Crystal record: Nb2TaV2Al (C2/m)

Nb2TaV2Al was derived from Nb2V3Al (R-3m) by replacing 33.3% of the V by Ta in an ordered pattern.

Method
The geometry is from r2SCAN (VASP, 500 eV cutoff) under symmetry constraints. Single-point runs followed with the hybrid HSE06 (VASP) and RPA@r2SCAN (VASP). Values from the machine-learned potential PET-MAD-S 1.6 follow a separate relaxation.

Computing times, on virtual CPUs of a shared Intel Xeon server
Method | k-points | One run
r2SCAN (VASP) | 9×9×9 | not given
r2SCAN (GPAW) | 9×9×9 | 5.2 min on 8 CPUs
SCAN (VASP) | 9×9×9 | not given
mBEEF (VASP) | 9×9×9 | not given
HSE06 (VASP) | 8×8×8 | not given
RPA@r2SCAN (VASP) | n/a | not given
PET-MAD-S 1.6 | n/a | under 1 s on 1 CPU
One run is the wall time to compute the 6-atom cell from scratch, at fixed geometry with those k-points, plus any analysis of its bands, orbitals and charges, which differs between methods. HSE06 (VASP) takes its exact exchange from every second k-point along each axis. The RPA's time for a cell covers about twenty starts of its program, on the primitive cell and several k-meshes, which count as one run.

The RPA's numerical error is about 5 meV per atom in a crystal with a clear gap and 15 in one without, or at times three times that, so it doesn't resolve smaller differences. HSE06 tends to make a metal's bands too wide and its moments too large, so a GGA is often nearer to measurement. The density of states is a broadened average over interpolated bands, and can be 20% or more from the value at the Fermi level itself.

Properties
Property | Method and value
Formation energy (eV/atom) | r2SCAN gives −0.096, RPA@r2SCAN gives −0.068, PET-MAD-S 1.6 gives −0.077
Volume per atom (Å³) | r2SCAN gives 16.17, PET-MAD-S 1.6 gives 16.47
Bulk modulus (GPa) | PET-MAD-S 1.6 gives 151
Density of states within 0.4 eV of E_F (states/eV per atom) | r2SCAN gives 0.98, HSE06 gives 0.75

It has no band gap in r2SCAN, and the states at the Fermi level are mainly V d and Nb d. It has none in HSE06 either.

Stability
At 0 K, PET-MAD-S 1.6 finds no imaginary vibration in a supercell of 48 atoms. In RPA@r2SCAN (VASP), at the r2SCAN geometry, this crystal's energy of mixing from Nb2V3Al and Nb2Ta3Al in the R-3m structure is −3.8 meV/atom. Between two structures, the frozen 4f shell of Ta can add up to 5 meV per atom for each 1% by which their volumes differ.

Structure
The crystal is monoclinic (C2/m). Its primitive cell in extended XYZ format, in Å:
6
Lattice="2.4725 1.4154 4.4141 -2.4725 1.4154 4.4141 0 -3.0103 4.4729" pbc="T T T"
Al 0 0 0
Ta 0 -1.505 2.236
V 1.236 0.708 2.207
V -1.236 0.708 2.207
Nb 0 -0.072 4.962
Nb 0 -0.108 8.34